Relaxed structures: Co3Ge

In Co3Ge, a fraction x of the Ge atoms was replaced by Si. Every composition used one cell of 8 atoms with 2 of these sites, and the atoms and the lattice relaxed.

Co6SiGe (Fm-3m), spin-polarized, relaxed in PBEsol:
{"group": "Fm-3m", "cell": {"a": 6.939}, "sites": [["Co", "24d", 0, 0.25, 0.25], ["Ge", "4b", 0, 0, 0.5], ["Si", "4a", 0, 0, 0]]}

Co6SiGe (Fm-3m), spin-polarized, relaxed in HSE06:
{"group": "Fm-3m", "cell": {"a": 7.248}, "sites": [["Co", "24d", 0, 0.25, 0.25], ["Ge", "4b", 0, 0, 0.5], ["Si", "4a", 0, 0, 0]]}

Co6SiGe (Fm-3m), spin-polarized, relaxed in HSE12s:
{"group": "Fm-3m", "cell": {"a": 7.324}, "sites": [["Co", "24d", 0, 0.25, 0.25], ["Ge", "4b", 0, 0, 0.5], ["Si", "4a", 0, 0, 0]]}

Co3Si (Pm-3m), spin-polarized, relaxed in HSE12s:
{"group": "Pm-3m", "cell": {"a": 3.617}, "sites": [["Co", "3c", 0, 0.5, 0.5], ["Si", "1a", 0, 0, 0]]}
